Relaxed structures: InBP2

Biaxial strain was applied to InBP2 in the (0001) plane. Positive strain is tensile. Indices refer to the conventional cell of the ordered crystal (R3m). The atoms and the rest of the lattice relaxed, so that the only stress is the imposed one.

InBP2 (R3m), -2.4% biaxial strain in the (0001) plane, relaxed in PBE (VASP):
{"group": "R3m", "cell": {"a": 3.594, "c": 19.155}, "sites": [["B", "3a", 0, 0, 0.9972], ["In", "3a", 0, 0, 0.4949], ["P", "3a", 0, 0, 0.362], ["P", "3a", 0, 0, 0.8959]]}

InBP2 (R3m), -1.2% biaxial strain in the (0001) plane, relaxed in PBE (VASP):
{"group": "R3m", "cell": {"a": 3.639, "c": 19.028}, "sites": [["B", "3a", 0, 0, 0.9971], ["In", "3a", 0, 0, 0.4958], ["P", "3a", 0, 0, 0.362], ["P", "3a", 0, 0, 0.8951]]}

InBP2 (R3m), +1.2% biaxial strain in the (0001) plane, relaxed in PBE (VASP):
{"group": "R3m", "cell": {"a": 3.727, "c": 18.832}, "sites": [["B", "3a", 0, 0, 0.0032], ["In", "3a", 0, 0, 0.5027], ["P", "3a", 0, 0, 0.1062], ["P", "3a", 0, 0, 0.6379]]}

InBP2 (R3m), +2.4% biaxial strain in the (0001) plane, relaxed in PBE (VASP):
{"group": "R3m", "cell": {"a": 3.771, "c": 18.744}, "sites": [["B", "3a", 0, 0, 0.0033], ["In", "3a", 0, 0, 0.502], ["P", "3a", 0, 0, 0.1068], ["P", "3a", 0, 0, 0.6379]]}

InBP2 (R3m), +2.4% biaxial strain in the (0001) plane, other dimensions held, relaxed in PBE (VASP):
{"group": "R3m", "cell": {"a": 3.771, "c": 18.925}, "sites": [["B", "3a", 0, 0, 0.0036], ["In", "3a", 0, 0, 0.5021], ["P", "3a", 0, 0, 0.1065], ["P", "3a", 0, 0, 0.6378]]}
